Relaxed structures: Ge

In pure Ge, every Ge atom was replaced by Al, Si, In or Sb. Each began in the structure of Ge, and the atoms and the lattice relaxed within its symmetry.

Ge (I41/amd), unstable to distortion according to a learned potential, relaxed in r2SCAN (VASP):
{"group": "I4_1/amd", "origin": 2, "cell": {"a": 5.129, "c": 2.835}, "sites": [["Ge", "4a", 0, 0.25, 0.875]]}

Al (I41/amd), unstable to distortion according to a learned potential, relaxed in LDA (VASP):
{"group": "I4_1/amd", "origin": 2, "cell": {"a": 5.237, "c": 2.696}, "sites": [["Al", "4a", 0, 0.25, 0.875]]}

Sb (I41/amd), unstable to distortion according to a learned potential, relaxed in r2SCAN (VASP):
{"group": "I4_1/amd", "origin": 2, "cell": {"a": 6.051, "c": 3.176}, "sites": [["Sb", "4a", 0, 0.25, 0.875]]}

Sb (I41/amd), unstable to distortion according to a learned potential, relaxed in LDA (VASP):
{"group": "I4_1/amd", "origin": 2, "cell": {"a": 5.961, "c": 3.13}, "sites": [["Sb", "4a", 0, 0.25, 0.875]]}
